Relaxed structures: AuSn4

In AuSn4, a fraction x of the Sn atoms was replaced by In. Every composition used one cell of 10 atoms with 8 of these sites, and the atoms and the lattice relaxed.

Au2InSn7 (P1), relaxed in PBEsol:
10
Lattice="6.556 0.0201 -0.0405 -0.0267 3.2545 5.7944 -0.0468 -3.2535 5.7937" pbc="T T T"
Sn 5.392 -1.04 4.135
Sn 2.125 -2.188 4.166
Sn 1.035 1.031 4.199
Sn 4.331 2.215 4.219
Au 3.241 0.004 5.685
Sn 4.358 -2.172 7.196
Sn 1.064 -1.044 7.203
In 5.443 1.052 7.167
Sn 2.179 2.231 7.167
Au -0.066 0.007 11.485

Au2InSn7 (P1), relaxed in HSE06:
10
Lattice="6.5963 0.0194 -0.0238 -0.0121 3.2911 5.8262 -0.0315 -3.2749 5.8171" pbc="T T T"
Sn 2.168 -2.199 4.19
Sn 5.455 -1.031 4.179
Sn 1.058 1.053 4.225
Sn 4.37 2.238 4.261
Au 3.273 0.008 5.72
Sn 4.388 -2.187 7.234
Sn 1.074 -1.053 7.23
In 5.49 1.068 7.227
Sn 2.206 2.254 7.2
Au -0.036 0.025 11.53

Au2InSn7 (P1), relaxed in HISS:
10
Lattice="6.5575 0.0205 -0.0187 -0.0071 3.2876 5.7956 -0.0275 -3.2639 5.7825" pbc="T T T"
Sn 2.171 -2.187 4.171
Sn 5.44 -1.024 4.156
Sn 1.049 1.058 4.202
Sn 4.344 2.235 4.242
Au 3.258 0.01 5.689
Sn 4.357 -2.177 7.195
Sn 1.057 -1.05 7.189
In 5.466 1.073 7.192
Sn 2.204 2.247 7.163
Au -0.027 0.033 11.465

Au2In5Sn3 (P1), relaxed in PBEsol:
10
Lattice="6.3626 -0.0045 -0.0246 -0.024 3.2916 5.8249 -0.0197 -3.2673 5.813" pbc="T T T"
In 2.115 -2.179 4.202
Sn 5.277 -1.087 4.218
In 1.022 1.109 4.168
Sn 4.219 2.201 4.186
Au 3.166 0.034 5.705
In 4.219 -2.184 7.226
In 1.071 -1.082 7.232
Sn 2.065 2.172 7.227
In 5.289 1.102 7.262
Au 6.314 0.021 11.511

Au2In5Sn3 (P1), relaxed in HSE06:
10
Lattice="6.422 -0.0067 -0.0343 -0.0342 3.323 5.864 -0.0276 -3.3038 5.855" pbc="T T T"
In 2.136 -2.207 4.216
In 1.01 1.118 4.191
Sn 4.249 2.215 4.222
Sn 5.318 -1.109 4.269
Au 3.19 0.032 5.733
In 4.251 -2.207 7.276
In 1.085 -1.098 7.268
In 5.322 1.129 7.319
Sn 2.066 2.178 7.251
Au 6.358 0.017 11.579

Au2In5Sn3 (P1), relaxed in HISS:
10
Lattice="6.3985 -0.0099 -0.0379 -0.0392 3.3094 5.828 -0.0294 -3.2912 5.8196" pbc="T T T"
In 2.134 -2.201 4.195
Sn 5.305 -1.106 4.244
In 0.999 1.117 4.165
Sn 4.222 2.202 4.189
Au 3.177 0.03 5.694
In 4.233 -2.197 7.226
In 1.078 -1.099 7.222
Sn 2.048 2.156 7.209
In 5.296 1.132 7.271
Au 6.326 0.012 11.503

Au2In7Sn (P1), relaxed in PBEsol:
10
Lattice="6.3985 0.0254 0.0297 0.0398 3.1101 6.0564 0.0143 -3.1527 6.0821" pbc="T T T"
In 1.162 1.068 4.339
Sn 2.078 -2.041 4.386
In 5.3 -1.102 4.355
In 4.366 2.046 4.396
Au 3.227 -0.021 5.979
In 4.351 -2.044 7.638
In 1.154 -1.099 7.609
In 5.287 1.084 7.579
In 2.105 2.031 7.59
Au 0.058 -0.039 12.051

Au2In7Sn (P1), relaxed in HSE06:
10
Lattice="6.4667 0.0371 0.031 0.0468 3.1466 6.1202 0.0098 -3.1854 6.1441" pbc="T T T"
In 5.345 -1.119 4.391
In 1.199 1.109 4.381
Sn 2.078 -2.028 4.453
In 4.418 2.076 4.456
Au 3.267 -0.015 6.041
In 5.337 1.118 7.639
In 4.407 -2.047 7.72
In 1.18 -1.131 7.673
In 2.114 2.031 7.68
Au 0.062 -0.037 12.173

Au2In7Sn (P1), relaxed in HISS:
10
Lattice="6.4262 0.0396 0.0316 0.0485 3.1354 6.1051 0.009 -3.1611 6.1223" pbc="T T T"
Sn 2.053 -1.992 4.436
In 5.301 -1.119 4.369
In 1.207 1.128 4.365
In 4.405 2.058 4.442
Au 3.248 -0.009 6.024
In 5.291 1.136 7.62
In 4.391 -2.013 7.704
In 1.182 -1.136 7.652
In 2.088 2.009 7.663
Au 0.063 -0.023 12.135

AuIn4 (Ccce), relaxed in r2SCAN:
{"group": "Ccce", "origin": 2, "cell": {"a": 6.291, "b": 12.338, "c": 6.409}, "sites": [["Au", "4b", 0, 0.25, 0.75], ["In", "16i", 0.1781, 0.1165, 0.0709]]}

AuIn4 (Ccce), relaxed in HSE06:
{"group": "Ccce", "origin": 2, "cell": {"a": 6.348, "b": 12.22, "c": 6.464}, "sites": [["Au", "4b", 0, 0.25, 0.75], ["In", "16i", 0.1746, 0.1176, 0.0723]]}

AuIn4 (Ccce), relaxed in HISS:
{"group": "Ccce", "origin": 2, "cell": {"a": 6.312, "b": 12.202, "c": 6.413}, "sites": [["Au", "4b", 0, 0.25, 0.75], ["In", "16i", 0.1776, 0.1172, 0.0705]]}
